Orthorhombic NiPdIn2 from first principles

NiPdIn2 was derived from NiIn (Pm-3m) by making a 3 + 3 superlattice of Ni and Pd (110) planes, then rearranging the Pd and Ni atoms into a pattern of space group Pmm2.

The geometry is from r2SCAN (our DFT code, 500 eV cutoff) under symmetry constraints. Single-point runs followed with the hybrid HSE06 (our DFT code) and the hybrid HSE12s (our DFT code). Values from the machine-learned potential SevenNet-0 follow a separate relaxation.

Computing times, on virtual CPUs of a shared AMD EPYC server
Method | k-points | One run
r2SCAN (our DFT code) | 9×7×2 | 3 min on 1 CPU
r2SCAN (VASP) | 9×7×2 | not given
r2SCAN (our DFT code, second run) | 9×7×2 | 1.7 min on 1 CPU
rMGGAC (VASP) | 9×7×2 | not given
HSE06 (our DFT code) | 9×7×2 | 2.9 min on 6 CPUs
HSE12s (our DFT code) | 9×7×2 | 2.9 min on 6 CPUs
SevenNet-0 | n/a | under 1 s on 1 CPU
One run is the wall time to compute the 12-atom cell from scratch, at fixed geometry with those k-points, plus any analysis of its bands, orbitals and charges, which differs between methods.

The properties listed below are for a state with no moment on Ni. HSE06 tends to make a metal's bands too wide and its moments too large, so a GGA is often nearer to measurement. HSE12s tends to make a metal's bands too wide and its moments too large, so a GGA is often nearer to measurement. HSE12s is a refit of the screened hybrid HSE06, with more exact exchange of half the range. The density of states is a broadened average over interpolated bands, and can be 20% or more from the value at the Fermi level itself. The k-mesh alone can make changes of about 3% in the density of states, so its trend here is hardly resolved.

The crystal is orthorhombic (Pmm2). Its primitive cell in extended XYZ format, in Å:
12
Lattice="3.2141 0 0 0 4.5178 -0.0097 0 0.0291 13.4939" pbc="T T T"
Pd 0 0.029 13.345
Pd 0 0.01 4.509
Pd 0 2.273 6.651
Ni 0 0.019 8.948
Ni 0 2.263 2.076
Ni 0 2.283 11.203
In 1.607 2.288 13.388
In 1.607 2.268 4.286
In 1.607 2.278 9.012
In 1.607 0.005 2.157
In 1.607 0.015 6.809
In 1.607 0.024 11.076

Formation energy (eV/atom): r2SCAN gives −0.325, SevenNet-0 gives −0.313
Volume per atom (Å³): r2SCAN gives 16.33, SevenNet-0 gives 16.77
Density of states within 0.4 eV of E_F (states/eV per atom): r2SCAN gives 0.39, HSE06 gives 0.29, HSE12s gives 0.28

It has no band gap in r2SCAN. It has none in HSE06 or HSE12s either.

At 0 K, SevenNet-0 finds a vibration that is very soft or unstable. In r2SCAN another ordering, of space group Pmmm, lies 3 meV/atom lower.